Relaxed structures: Zr2Ti2VN5

One point defect at a time was put into Zr2Ti2VN5: Ti vacancy; V vacancy. The perfect cell has 40 atoms. Its lattice was held, and the atoms relaxed.

Zr2Ti2VN5 (R-3m), relaxed in r2SCAN+D3(BJ):
{"group": "R-3m", "cell": {"a": 3.07, "c": 37.527}, "sites": [["N", "3b", 0, 0, 0.5], ["N", "6c", 0, 0, 0.093], ["N", "6c", 0, 0, 0.3029], ["Ti", "6c", 0, 0, 0.3945], ["V", "3a", 0, 0, 0], ["Zr", "6c", 0, 0, 0.2031]]}

A neutral Ti vacancy in Zr2Ti2VN5 (R-3m), 40-atom cell, relaxed in r2SCAN:
{"group": "R3m", "cell": {"a": 6.165, "c": 37.657}, "sites": [["N", "3a", 0, 0, 0.197], ["N", "3a", 0, 0, 0.4068], ["N", "3a", 0, 0, 0.5931], ["N", "3a", 0, 0, 0.8021], ["N", "3a", 0, 0, 0.9991], ["N", "9b", 0.0025, 0.5013, 0.8034], ["N", "9b", 0.0083, 0.5041, 0.1972], ["N", "9b", 0.168, 0.336, 0.74], ["N", "9b", 0.1693, 0.3386, 0.3324], ["N", "9b", 0.1749, 0.3498, 0.9284], ["Ti", "3a", 0, 0, 0.1079], ["Ti", "9b", 0.0007, 0.5003, 0.8943], ["Ti", "9b", 0.0044, 0.5022, 0.1046], ["V", "3a", 0, 0, 0.4955], ["V", "9b", 0.0358, 0.5179, 0.5028], ["Zr", "3a", 0, 0, 0.2982], ["Zr", "3a", 0, 0, 0.7029], ["Zr", "9b", 0.1675, 0.3349, 0.036], ["Zr", "9b", 0.1688, 0.3375, 0.6285]]}

A neutral Ti vacancy in Zr2Ti2VN5 (R-3m), 40-atom cell, relaxed in PBEsol:
{"group": "R3m", "cell": {"a": 6.12, "c": 37.402}, "sites": [["N", "3a", 0, 0, 0.093], ["N", "3a", 0, 0, 0.3038], ["N", "3a", 0, 0, 0.5009], ["N", "3a", 0, 0, 0.6976], ["N", "3a", 0, 0, 0.9072], ["N", "9b", 0.0024, 0.5012, 0.0931], ["N", "9b", 0.0046, 0.5023, 0.5008], ["N", "9b", 0.0151, 0.5076, 0.9055], ["N", "9b", 0.1676, 0.3351, 0.0296], ["N", "9b", 0.1701, 0.3401, 0.6363], ["Ti", "3a", 0, 0, 0.3925], ["Ti", "9b", 0.1672, 0.3343, 0.9389], ["Ti", "9b", 0.168, 0.336, 0.7285], ["V", "3a", 0, 0, 0.0037], ["V", "9b", 0.1824, 0.3649, 0.3309], ["Zr", "3a", 0, 0, 0.2019], ["Zr", "3a", 0, 0, 0.7972], ["Zr", "9b", 0.0011, 0.5005, 0.7973], ["Zr", "9b", 0.0037, 0.5019, 0.2048]]}

A neutral Ti vacancy in Zr2Ti2VN5 (R-3m), 40-atom cell, relaxed in r2SCAN+D3(BJ):
{"group": "R3m", "cell": {"a": 6.14, "c": 37.527}, "sites": [["N", "3a", 0, 0, 0.0009], ["N", "3a", 0, 0, 0.198], ["N", "3a", 0, 0, 0.407], ["N", "3a", 0, 0, 0.5931], ["N", "3a", 0, 0, 0.8031], ["N", "9b", 0.0028, 0.5014, 0.5932], ["N", "9b", 0.0053, 0.5026, 0.0009], ["N", "9b", 0.016, 0.508, 0.4052], ["N", "9b", 0.1681, 0.3362, 0.5298], ["N", "9b", 0.1704, 0.3409, 0.1361], ["Ti", "3a", 0, 0, 0.8922], ["Ti", "9b", 0.167, 0.3341, 0.439], ["Ti", "9b", 0.1688, 0.3376, 0.2286], ["V", "3a", 0, 0, 0.5042], ["V", "9b", 0.1843, 0.3686, 0.8306], ["Zr", "3a", 0, 0, 0.297], ["Zr", "3a", 0, 0, 0.7019], ["Zr", "9b", 0.0016, 0.5008, 0.2973], ["Zr", "9b", 0.0042, 0.5021, 0.7049]]}

A neutral V vacancy in Zr2Ti2VN5 (R-3m), 40-atom cell, relaxed in r2SCAN:
{"group": "R-3m", "cell": {"a": 6.165, "c": 37.657}, "sites": [["N", "3b", 0, 0, 0.5], ["N", "6c", 0, 0, 0.0925], ["N", "6c", 0, 0, 0.3028], ["N", "9d", 0, 0.5, 0.5], ["N", "18h", 0.0017, 0.5008, 0.9067], ["N", "18h", 0.0117, 0.5059, 0.3022], ["Ti", "6c", 0, 0, 0.3955], ["Ti", "18h", 0.0099, 0.505, 0.6078], ["V", "9e", 0, 0.5, 0], ["Zr", "6c", 0, 0, 0.2037], ["Zr", "18h", 0.0005, 0.5003, 0.797]]}

A neutral V vacancy in Zr2Ti2VN5 (R-3m), 40-atom cell, relaxed in PBEsol:
{"group": "R-3m", "cell": {"a": 6.12, "c": 37.402}, "sites": [["N", "3b", 0, 0, 0.5], ["N", "6c", 0, 0, 0.0924], ["N", "6c", 0, 0, 0.303], ["N", "9d", 0, 0.5, 0.5], ["N", "18h", 0.0018, 0.5009, 0.9071], ["N", "18h", 0.0107, 0.5054, 0.3027], ["Ti", "6c", 0, 0, 0.3956], ["Ti", "18h", 0.0093, 0.5046, 0.6075], ["V", "9e", 0, 0.5, 0], ["Zr", "6c", 0, 0, 0.2038], ["Zr", "18h", 0.0004, 0.5002, 0.7969]]}

A neutral V vacancy in Zr2Ti2VN5 (R-3m), 40-atom cell, relaxed in r2SCAN+D3(BJ):
{"group": "R-3m", "cell": {"a": 6.14, "c": 37.527}, "sites": [["N", "3b", 0, 0, 0.5], ["N", "6c", 0, 0, 0.0924], ["N", "6c", 0, 0, 0.3029], ["N", "9d", 0, 0.5, 0.5], ["N", "18h", 0.0018, 0.5009, 0.9069], ["N", "18h", 0.0112, 0.5056, 0.3024], ["Ti", "6c", 0, 0, 0.3954], ["Ti", "18h", 0.0098, 0.5049, 0.6078], ["V", "9e", 0, 0.5, 0], ["Zr", "6c", 0, 0, 0.2038], ["Zr", "18h", 0.0005, 0.5002, 0.7969]]}
